Relaxed structures: KSnAs

In KSnAs, every Sn atom was replaced by Mg, Zn or Hg. Each began in the structure of KSnAs, and the atoms and the lattice relaxed within its symmetry.

KMgAs (P63mc), relaxed in PBEsol (VASP):
{"group": "P6_3mc", "cell": {"a": 4.469, "c": 11.231}, "sites": [["As", "2b", "1/3", "2/3", 0.7063], ["K", "2b", "1/3", "2/3", 0.0072], ["Mg", "2a", 0, 0, 0.2316]]}

KZnAs (P63mc), relaxed in PBEsol (VASP):
{"group": "P6_3mc", "cell": {"a": 4.206, "c": 11.193}, "sites": [["As", "2b", "1/3", "2/3", 0.7127], ["K", "2b", "1/3", "2/3", 0.0044], ["Zn", "2a", 0, 0, 0.228]]}

KHgAs (P63mc), held on the lattice of KSnAs, relaxed in PBEsol (VASP):
{"group": "P6_3mc", "cell": {"a": 4.107, "c": 12.717}, "sites": [["As", "2b", "1/3", "2/3", 0.694], ["Hg", "2a", 0, 0, 0.2533], ["K", "2b", "1/3", "2/3", 0.9978]]}
